Relaxed structures: BaSrMnZn2As2O2

In BaSrMnZn2As2O2, every Sr atom was replaced by Ca, Cd or Pb. Each began in the structure of BaSrMnZn2As2O2, and the atoms and the lattice relaxed within its symmetry.

BaCaMnZn2As2O2 (I4mm), spin-polarized, relaxed in PBEsol (VASP):
{"group": "I4mm", "cell": {"a": 4.033, "c": 19.139}, "sites": [["As", "2a", 0, 0, 0.2498], ["As", "2a", 0, 0, 0.5875], ["Ba", "2a", 0, 0, 0.9972], ["Ca", "2a", 0, 0, 0.8239], ["Mn", "2a", 0, 0, 0.3916], ["O", "4b", 0, 0.5, 0.3978], ["Zn", "4b", 0, 0.5, 0.1677]]}

BaCdMnZn2As2O2 (I4mm), spin-polarized, unstable to distortion according to a learned potential, relaxed in PBEsol (VASP):
{"group": "I4mm", "cell": {"a": 4.024, "c": 19.124}, "sites": [["As", "2a", 0, 0, 0.2529], ["As", "2a", 0, 0, 0.5886], ["Ba", "2a", 0, 0, 0.9932], ["Cd", "2a", 0, 0, 0.8137], ["Mn", "2a", 0, 0, 0.3906], ["O", "4b", 0, 0.5, 0.403], ["Zn", "4b", 0, 0.5, 0.168]]}

BaPbMnZn2As2O2 (I4mm), spin-polarized, relaxed in PBEsol (VASP):
{"group": "I4mm", "cell": {"a": 4.1, "c": 19.178}, "sites": [["As", "2a", 0, 0, 0.2454], ["As", "2a", 0, 0, 0.5862], ["Ba", "2a", 0, 0, 0.9981], ["Mn", "2a", 0, 0, 0.3958], ["O", "4b", 0, 0.5, 0.4049], ["Pb", "2a", 0, 0, 0.817], ["Zn", "4b", 0, 0.5, 0.1644]]}

BaCdMnZn2As2O2 (I4mm), held on the lattice of BaSrMnZn2As2O2, spin-polarized, relaxed in r2SCAN (VASP):
{"group": "I4mm", "cell": {"a": 4.18, "c": 19.123}, "sites": [["As", "2a", 0, 0, 0.2489], ["As", "2a", 0, 0, 0.5902], ["Ba", "2a", 0, 0, 0.9935], ["Cd", "2a", 0, 0, 0.8192], ["Mn", "2a", 0, 0, 0.3899], ["O", "4b", 0, 0.5, 0.4014], ["Zn", "4b", 0, 0.5, 0.1683]]}

BaCdMnZn2As2O2 (I4mm), held on the lattice of BaSrMnZn2As2O2, spin-polarized, relaxed in PBEsol (VASP):
{"group": "I4mm", "cell": {"a": 4.108, "c": 18.982}, "sites": [["As", "2a", 0, 0, 0.2523], ["As", "2a", 0, 0, 0.5889], ["Ba", "2a", 0, 0, 0.9927], ["Cd", "2a", 0, 0, 0.8142], ["Mn", "2a", 0, 0, 0.3912], ["O", "4b", 0, 0.5, 0.4027], ["Zn", "4b", 0, 0.5, 0.1682]]}
